Computed properties of MgTiCuZn (F-43m)

This crystal was derived from MgScCuZn (F-43m) by replacing Sc by Ti.

Method
r2SCAN: meta-GGA DFT (our DFT code), gave the structure
PBEsol: plane-wave DFT (our DFT code), relaxed for itself

Computing times, on virtual CPUs of a shared AMD EPYC server
Method | k-points | One run
r2SCAN (our DFT code) | 11×11×11 | 26 s on 1 CPU
PBEsol (our DFT code) | 11×11×11 | 20 s on 1 CPU
SCAN (VASP) | 11×11×11 | not given
HSE06 (our DFT code) | 9×9×9 | 32 s on 4 CPUs
N12-SX (VASP) | 10×10×10 | not given
One run is the wall time to compute the 4-atom cell from scratch, at fixed geometry with those k-points, plus any analysis of its bands, orbitals and charges, which differs between methods. N12-SX (VASP) takes its exact exchange from every second k-point along each axis.

The plasma energy is the unscreened one, from the bands' slopes on the Fermi surface, which was sampled on a fine grid of its own, and not on the k-mesh. It is not the plasmon's energy, which is shifted by transitions between bands. Among metals that have been measured, Drude fits to optical data mostly come within 10% of such values for simple and noble metals. They are up to about 40% lower for transition metals and their compounds, and lower still for strongly correlated ones. The resistivity is only the part that phonons cause in a perfect, ordered crystal, by the Boltzmann equation with harmonic phonons and no thermal expansion. In tests, half of 74 compounds measured 1.1 to 2 times r2SCAN's value, or 1.2 to 2.1 times PBEsol's, in part from their defects. A quarter measured more, carbides often several times as much, and a few about a third less than was computed.

Structure
Cubic, F-43m (No. 216), with a = 6.222 Å
Mg 4b (0, 0, 1/2)
Ti 4a (0, 0, 0)
Cu 4c (1/4, 1/4, 1/4)
Zn 4d (1/4, 1/4, 3/4)

Properties
Property | Method and value
Formation energy (eV/atom) | r2SCAN gives −0.117, PBEsol gives −0.108
Volume per atom (Å³) | r2SCAN gives 15.06, PBEsol gives 14.83
Resistivity from phonons at 300 K (mean over directions), in μΩ cm | r2SCAN gives 18.5, PBEsol gives 18.3
Drude plasma energy (mean over directions), in eV | r2SCAN gives 4.55, PBEsol gives 4.43

It has no band gap in r2SCAN, and the states at the Fermi level are mainly Ti d. It has none in HSE06 or N12-SX either.

Stability
At 0 K, r2SCAN finds no imaginary vibration in a supercell of 256 atoms.